Relaxed structures: Cu2CdSnSe4

In Cu2CdSnSe4, every Cd atom was replaced by Mg, Fe or Hg. Each began in the structure of Cu2CdSnSe4, and the atoms and the lattice relaxed within its symmetry.

Cu2MgSnSe4 (I-42m), relaxed in PBEsol:
{"group": "I-42m", "cell": {"a": 5.771, "c": 11.34}, "sites": [["Cu", "4d", 0, 0.5, 0.25], ["Mg", "2a", 0, 0, 0], ["Se", "8i", 0.25, 0.25, 0.1398], ["Sn", "2b", 0, 0, 0.5]]}

Cu2HgSnSe4 (I-42m), relaxed in PBEsol:
{"group": "I-42m", "cell": {"a": 5.816, "c": 11.414}, "sites": [["Cu", "4d", 0, 0.5, 0.25], ["Hg", "2a", 0, 0, 0], ["Se", "8i", 0.2448, 0.2448, 0.6434], ["Sn", "2b", 0, 0, 0.5]]}

Cu2MgSnSe4 (I-42m), held on the lattice of Cu2CdSnSe4, relaxed in PBEsol:
{"group": "I-42m", "cell": {"a": 5.804, "c": 11.397}, "sites": [["Cu", "4d", 0, 0.5, 0.25], ["Mg", "2a", 0, 0, 0], ["Se", "8i", 0.2496, 0.2496, 0.6398], ["Sn", "2b", 0, 0, 0.5]]}
